Relaxed structures: Ti4ZnCoN2

Biaxial strain was applied to Ti4ZnCoN2 in the (010) plane. Positive strain is tensile. Indices refer to the conventional cell of the ordered crystal (Amm2). The atoms and the rest of the lattice relaxed, so that the only stress is the imposed one.

Ti4ZnCoN2 (Amm2), relaxed in PBEsol:
{"group": "Amm2", "cell": {"a": 4.143, "b": 2.923, "c": 15.497}, "sites": [["Co", "2b", 0.5, 0, 0.4571], ["N", "2a", 0, 0, 0.3021], ["N", "2b", 0.5, 0, 0.6968], ["Ti", "2a", 0, 0, 0.7124], ["Ti", "2a", 0, 0, 0.8956], ["Ti", "2b", 0.5, 0, 0.1028], ["Ti", "2b", 0.5, 0, 0.2923], ["Zn", "2a", 0, 0, 0.5409]]}

Ti4ZnCoN2 (Amm2), -2.4% biaxial strain in the (010) plane, relaxed in PBEsol:
{"group": "Amm2", "cell": {"a": 4.043, "b": 2.966, "c": 15.125}, "sites": [["Co", "2a", 0, 0, 0.5428], ["N", "2a", 0, 0, 0.3042], ["N", "2b", 0.5, 0, 0.6972], ["Ti", "2a", 0, 0, 0.7074], ["Ti", "2a", 0, 0, 0.8997], ["Ti", "2b", 0.5, 0, 0.1027], ["Ti", "2b", 0.5, 0, 0.2875], ["Zn", "2b", 0.5, 0, 0.4585]]}

Ti4ZnCoN2 (Amm2), -2.4% biaxial strain in the (010) plane, relaxed in r2SCAN:
{"group": "Amm2", "cell": {"a": 4.064, "b": 2.984, "c": 15.234}, "sites": [["Co", "2b", 0.5, 0, 0.4577], ["N", "2a", 0, 0, 0.3018], ["N", "2b", 0.5, 0, 0.6964], ["Ti", "2a", 0, 0, 0.7119], ["Ti", "2a", 0, 0, 0.8973], ["Ti", "2b", 0.5, 0, 0.1002], ["Ti", "2b", 0.5, 0, 0.2937], ["Zn", "2a", 0, 0, 0.541]]}

Ti4ZnCoN2 (Amm2), -2.4% biaxial strain in the (010) plane, relaxed in HSE06:
{"group": "Amm2", "cell": {"a": 4.046, "b": 2.966, "c": 15.236}, "sites": [["Co", "2b", 0.5, 0, 0.4574], ["N", "2a", 0, 0, 0.3016], ["N", "2b", 0.5, 0, 0.696], ["Ti", "2a", 0, 0, 0.7123], ["Ti", "2a", 0, 0, 0.8961], ["Ti", "2b", 0.5, 0, 0.102], ["Ti", "2b", 0.5, 0, 0.2937], ["Zn", "2a", 0, 0, 0.541]]}

Ti4ZnCoN2 (Amm2), -2.4% biaxial strain in the (010) plane, relaxed in HISS:
{"group": "Amm2", "cell": {"a": 4.035, "b": 2.954, "c": 15.168}, "sites": [["Co", "2a", 0, 0, 0.5427], ["N", "2a", 0, 0, 0.3038], ["N", "2b", 0.5, 0, 0.699], ["Ti", "2a", 0, 0, 0.7054], ["Ti", "2a", 0, 0, 0.8981], ["Ti", "2b", 0.5, 0, 0.1036], ["Ti", "2b", 0.5, 0, 0.2882], ["Zn", "2b", 0.5, 0, 0.4592]]}

Ti4ZnCoN2 (Amm2), -1.2% biaxial strain in the (010) plane, relaxed in PBEsol:
{"group": "Amm2", "cell": {"a": 4.093, "b": 2.943, "c": 15.311}, "sites": [["Co", "2a", 0, 0, 0.5428], ["N", "2a", 0, 0, 0.3037], ["N", "2b", 0.5, 0, 0.6976], ["Ti", "2a", 0, 0, 0.7075], ["Ti", "2a", 0, 0, 0.8985], ["Ti", "2b", 0.5, 0, 0.1036], ["Ti", "2b", 0.5, 0, 0.2876], ["Zn", "2b", 0.5, 0, 0.4588]]}

Ti4ZnCoN2 (Amm2), -1.2% biaxial strain in the (010) plane, relaxed in r2SCAN:
{"group": "Amm2", "cell": {"a": 4.114, "b": 2.962, "c": 15.421}, "sites": [["Co", "2a", 0, 0, 0.5423], ["N", "2a", 0, 0, 0.3031], ["N", "2b", 0.5, 0, 0.6986], ["Ti", "2a", 0, 0, 0.7065], ["Ti", "2a", 0, 0, 0.8984], ["Ti", "2b", 0.5, 0, 0.1036], ["Ti", "2b", 0.5, 0, 0.2882], ["Zn", "2b", 0.5, 0, 0.4593]]}

Ti4ZnCoN2 (Amm2), -1.2% biaxial strain in the (010) plane, relaxed in HSE06:
{"group": "Amm2", "cell": {"a": 4.096, "b": 2.947, "c": 15.423}, "sites": [["Co", "2a", 0, 0, 0.5429], ["N", "2a", 0, 0, 0.3035], ["N", "2b", 0.5, 0, 0.6987], ["Ti", "2a", 0, 0, 0.7065], ["Ti", "2a", 0, 0, 0.8967], ["Ti", "2b", 0.5, 0, 0.1047], ["Ti", "2b", 0.5, 0, 0.2877], ["Zn", "2b", 0.5, 0, 0.4593]]}

Ti4ZnCoN2 (Amm2), -1.2% biaxial strain in the (010) plane, relaxed in HISS:
{"group": "Amm2", "cell": {"a": 4.085, "b": 2.935, "c": 15.354}, "sites": [["Co", "2b", 0.5, 0, 0.4567], ["N", "2a", 0, 0, 0.3007], ["N", "2b", 0.5, 0, 0.6967], ["Ti", "2a", 0, 0, 0.7118], ["Ti", "2a", 0, 0, 0.8956], ["Ti", "2b", 0.5, 0, 0.1035], ["Ti", "2b", 0.5, 0, 0.2946], ["Zn", "2a", 0, 0, 0.5404]]}

Ti4ZnCoN2 (Amm2), +1.2% biaxial strain in the (010) plane, relaxed in PBEsol:
{"group": "Amm2", "cell": {"a": 4.192, "b": 2.905, "c": 15.682}, "sites": [["Co", "2b", 0.5, 0, 0.457], ["N", "2a", 0, 0, 0.3018], ["N", "2b", 0.5, 0, 0.6973], ["Ti", "2a", 0, 0, 0.7125], ["Ti", "2a", 0, 0, 0.8947], ["Ti", "2b", 0.5, 0, 0.1041], ["Ti", "2b", 0.5, 0, 0.292], ["Zn", "2a", 0, 0, 0.5407]]}

Ti4ZnCoN2 (Amm2), +1.2% biaxial strain in the (010) plane, relaxed in r2SCAN:
{"group": "Amm2", "cell": {"a": 4.214, "b": 2.927, "c": 15.796}, "sites": [["Co", "2a", 0, 0, 0.5425], ["N", "2a", 0, 0, 0.3022], ["N", "2b", 0.5, 0, 0.6991], ["Ti", "2a", 0, 0, 0.7071], ["Ti", "2a", 0, 0, 0.8958], ["Ti", "2b", 0.5, 0, 0.1055], ["Ti", "2b", 0.5, 0, 0.288], ["Zn", "2b", 0.5, 0, 0.4599]]}

Ti4ZnCoN2 (Amm2), +1.2% biaxial strain in the (010) plane, relaxed in HSE06:
{"group": "Amm2", "cell": {"a": 4.195, "b": 2.914, "c": 15.798}, "sites": [["Co", "2a", 0, 0, 0.5439], ["N", "2a", 0, 0, 0.3023], ["N", "2b", 0.5, 0, 0.6992], ["Ti", "2a", 0, 0, 0.707], ["Ti", "2a", 0, 0, 0.8936], ["Ti", "2b", 0.5, 0, 0.1066], ["Ti", "2b", 0.5, 0, 0.2874], ["Zn", "2b", 0.5, 0, 0.4599]]}

Ti4ZnCoN2 (Amm2), +1.2% biaxial strain in the (010) plane, relaxed in HISS:
{"group": "Amm2", "cell": {"a": 4.184, "b": 2.903, "c": 15.727}, "sites": [["Co", "2b", 0.5, 0, 0.4537], ["N", "2a", 0, 0, 0.3001], ["N", "2b", 0.5, 0, 0.6982], ["Ti", "2a", 0, 0, 0.7121], ["Ti", "2a", 0, 0, 0.8941], ["Ti", "2b", 0.5, 0, 0.1073], ["Ti", "2b", 0.5, 0, 0.2947], ["Zn", "2a", 0, 0, 0.5398]]}

Ti4ZnCoN2 (Amm2), +2.4% biaxial strain in the (010) plane, relaxed in PBEsol:
{"group": "Amm2", "cell": {"a": 4.242, "b": 2.889, "c": 15.868}, "sites": [["Co", "2a", 0, 0, 0.5431], ["N", "2a", 0, 0, 0.3022], ["N", "2b", 0.5, 0, 0.6985], ["Ti", "2a", 0, 0, 0.7084], ["Ti", "2a", 0, 0, 0.8946], ["Ti", "2b", 0.5, 0, 0.1062], ["Ti", "2b", 0.5, 0, 0.2873], ["Zn", "2b", 0.5, 0, 0.4596]]}

Ti4ZnCoN2 (Amm2), +2.4% biaxial strain in the (010) plane, relaxed in r2SCAN:
{"group": "Amm2", "cell": {"a": 4.264, "b": 2.911, "c": 15.983}, "sites": [["Co", "2a", 0, 0, 0.5427], ["N", "2a", 0, 0, 0.3018], ["N", "2b", 0.5, 0, 0.6993], ["Ti", "2a", 0, 0, 0.7075], ["Ti", "2a", 0, 0, 0.8944], ["Ti", "2b", 0.5, 0, 0.1064], ["Ti", "2b", 0.5, 0, 0.2877], ["Zn", "2b", 0.5, 0, 0.4601]]}

Ti4ZnCoN2 (Amm2), +2.4% biaxial strain in the (010) plane, relaxed in HSE06:
{"group": "Amm2", "cell": {"a": 4.245, "b": 2.9, "c": 15.985}, "sites": [["Co", "2a", 0, 0, 0.5447], ["N", "2a", 0, 0, 0.3017], ["N", "2b", 0.5, 0, 0.6994], ["Ti", "2a", 0, 0, 0.7074], ["Ti", "2a", 0, 0, 0.8919], ["Ti", "2b", 0.5, 0, 0.1076], ["Ti", "2b", 0.5, 0, 0.287], ["Zn", "2b", 0.5, 0, 0.4602]]}

Ti4ZnCoN2 (Amm2), +2.4% biaxial strain in the (010) plane, relaxed in HISS:
{"group": "Amm2", "cell": {"a": 4.234, "b": 2.89, "c": 15.914}, "sites": [["Co", "2a", 0, 0, 0.5472], ["N", "2a", 0, 0, 0.3011], ["N", "2b", 0.5, 0, 0.7001], ["Ti", "2a", 0, 0, 0.7056], ["Ti", "2a", 0, 0, 0.891], ["Ti", "2b", 0.5, 0, 0.1069], ["Ti", "2b", 0.5, 0, 0.2876], ["Zn", "2b", 0.5, 0, 0.4604]]}

Ti4ZnCoN2 (Amm2), +2.4% biaxial strain in the (010) plane, other dimensions held, relaxed in PBEsol:
{"group": "Amm2", "cell": {"a": 4.242, "b": 2.923, "c": 15.868}, "sites": [["Co", "2b", 0.5, 0, 0.4571], ["N", "2a", 0, 0, 0.3015], ["N", "2b", 0.5, 0, 0.6977], ["Ti", "2a", 0, 0, 0.713], ["Ti", "2a", 0, 0, 0.8935], ["Ti", "2b", 0.5, 0, 0.1055], ["Ti", "2b", 0.5, 0, 0.2914], ["Zn", "2a", 0, 0, 0.5403]]}

Ti4ZnCoN2 (Amm2), +2.4% biaxial strain in the (010) plane, other dimensions held, relaxed in r2SCAN:
{"group": "Amm2", "cell": {"a": 4.264, "b": 2.943, "c": 15.983}, "sites": [["Co", "2b", 0.5, 0, 0.4575], ["N", "2a", 0, 0, 0.3007], ["N", "2b", 0.5, 0, 0.6982], ["Ti", "2a", 0, 0, 0.7126], ["Ti", "2a", 0, 0, 0.8934], ["Ti", "2b", 0.5, 0, 0.1057], ["Ti", "2b", 0.5, 0, 0.2923], ["Zn", "2a", 0, 0, 0.5397]]}

Ti4ZnCoN2 (Amm2), +2.4% biaxial strain in the (010) plane, other dimensions held, relaxed in HSE06:
{"group": "Amm2", "cell": {"a": 4.245, "b": 2.93, "c": 15.985}, "sites": [["Co", "2b", 0.5, 0, 0.4556], ["N", "2a", 0, 0, 0.3005], ["N", "2b", 0.5, 0, 0.6982], ["Ti", "2a", 0, 0, 0.7132], ["Ti", "2a", 0, 0, 0.8921], ["Ti", "2b", 0.5, 0, 0.1082], ["Ti", "2b", 0.5, 0, 0.2925], ["Zn", "2a", 0, 0, 0.5396]]}

Ti4ZnCoN2 (Amm2), +2.4% biaxial strain in the (010) plane, other dimensions held, relaxed in HISS:
{"group": "Amm2", "cell": {"a": 4.234, "b": 2.918, "c": 15.914}, "sites": [["Co", "2a", 0, 0, 0.5474], ["N", "2a", 0, 0, 0.3012], ["N", "2b", 0.5, 0, 0.7002], ["Ti", "2a", 0, 0, 0.7055], ["Ti", "2a", 0, 0, 0.8907], ["Ti", "2b", 0.5, 0, 0.107], ["Ti", "2b", 0.5, 0, 0.2873], ["Zn", "2b", 0.5, 0, 0.4606]]}
